Cd2MgZn3S6 (Pm)

Cd2MgZn3S6 was built from CdZn2S3 (R3m; itself made from ZnS by substitution) by replacing 25% of the Zn by Mg in an ordered pattern.

Method
The geometry is from PBEsol (VASP, 450 eV cutoff) under symmetry constraints. Single-point runs followed with the hybrid HSE06 (VASP). Values from the machine-learned potential PET-OMAD-S follow a separate relaxation.

Computing times, on virtual CPUs of a shared Intel Xeon server
Method | k-points | One run
PBEsol (VASP) | 6×4×3 | not given
r2SCAN (GPAW) | 6×4×3 | 15 min on 8 CPUs
HSE06 (VASP) | 4×2×2 | not given
B3PW91 (VASP) | 4×2×2 | not given
PET-OMAD-S | n/a | under 1 s on 1 CPU
One run is the wall time to compute the 12-atom cell from scratch, at fixed geometry with those k-points, plus any analysis of its bands, orbitals and charges, which differs between methods.

The formation energy's elemental references include the S8 molecule.

Properties
Property | Method and value
Band gap (eV) | PBEsol gives 1.61, HSE06 gives 2.87
Formation energy (eV/atom) | PBEsol gives −0.824, PET-OMAD-S gives −0.838
Volume per atom (Å³) | PBEsol gives 21.57, PET-OMAD-S gives 21.55
Bulk modulus (GPa) | PET-OMAD-S gives 66
Harmonic-mean electron mass (m_e) | PBEsol gives 0.167
Harmonic-mean hole mass (m_e) | PBEsol gives 0.46

In PBEsol the gap is direct in this ordered cell; the valence edge is mainly S p; the conduction edge is mainly S s and Zn s.

Stability
At 0 K, PET-OMAD-S finds no imaginary vibration in a supercell of 48 atoms. Its PBEsol energy of mixing from CdZn2S3 and CdMg2S3 in the R3m structure is +5 meV/atom.

Structure
The crystal is monoclinic (Pm). Its primitive cell in POSCAR format:
Cd2MgZn3S6
1.0
-1.9618 3.3979 0
-5.896 -3.404 0
1.9653 1.1346 9.6906
S Mg Zn Cd
6 1 3 2
Direct
0 0.0892 0.2666
0.5 0.588 0.2655
0.5 0.0153 0.5776
0 0.5374 0.5806
0 0.3016 0.9061
0.5 0.7993 0.8977
0 0.2191 0.6564
0.5 0.7198 0.6577
0.5 0.9437 0.3388
0 0.4487 0.3402
0 0.9999 0.0061
0.5 0.5047 0.0066